Monoclinic Bi3Sb3Te8 from first principles

This crystal was derived from Bi3Te4 (Cmmm) by replacing 50% of the Bi by Sb in an ordered pattern.

How was it computed?
We optimised the atoms and lattice with plane-wave r2SCAN in our DFT code, keeping the symmetry. For comparison we relaxed it with PBEsol (our DFT code) and the machine-learned potential MACE-MPA-0.

Computing times, on virtual CPUs of a shared AMD EPYC server
Method | k-points | One run
r2SCAN (our DFT code) | 5×5×5 | 2.3 min on 2 CPUs
r2SCAN (VASP) | 5×5×5 | not given
PBEsol (our DFT code) | 5×5×5 | 1.8 min on 2 CPUs
MVS (VASP) | 5×5×5 | not given
SCAN (VASP) | 5×5×5 | not given
HSE06 (our DFT code) | 5×5×5 | 81 s on 16 CPUs
MACE-MPA-0 | n/a | under 1 s on 1 CPU
One run is the wall time to compute the 14-atom cell from scratch, at fixed geometry with those k-points, plus any analysis of its bands, orbitals and charges, which differs between methods.

The density of states is a broadened average over interpolated bands, and can be 20% or more from the value at the Fermi level itself. The k-mesh alone can make changes of about 3% in the density of states, so its trend here is hardly resolved.

Where are the atoms?
The crystal is monoclinic (C2/m). Its primitive cell in extended XYZ format, in Å:
14
Lattice="4.4758 -6.1851 4.4253 4.4456 6.1637 4.4253 -4.4758 6.1851 4.4253" pbc="T T T"
Te -2.227 6.181 6.638
Te 2.248 0.034 6.638
Te 2.198 6.13 6.638
Te 6.672 -0.017 6.638
Te 0.015 3.165 4.447
Te 0.015 3.165 8.829
Te 4.43 2.999 8.829
Te 4.43 2.999 4.447
Bi 0 0 0
Bi 0 0 4.425
Bi -2.238 3.093 2.213
Sb 2.223 3.082 2.213
Sb 2.223 3.082 6.638
Sb 2.238 -3.093 2.213

What does the calculation predict?
Property | Method and value
Formation energy (eV/atom) | r2SCAN gives −0.126, PBEsol gives −0.111, MACE-MPA-0 gives −0.177
Volume per atom (Å³) | r2SCAN gives 34.82, PBEsol gives 33.51, MACE-MPA-0 gives 35.26
Bulk modulus (GPa) | MACE-MPA-0 gives 32
Density of states within 0.4 eV of E_F (states/eV per atom) | r2SCAN gives 0.37, PBEsol gives 0.37

It has no band gap in r2SCAN, and the states at the Fermi level are mainly Sb p and Te p. It has none in HSE06 either.

What is known of its stability?
At 0 K, MACE-MPA-0 finds it unstable, with imaginary vibration at the zone centre (down to 78i cm⁻¹). Its r2SCAN energy of mixing from Bi3Te4 and Sb3Te4 in the Cmmm structure is −5 meV/atom.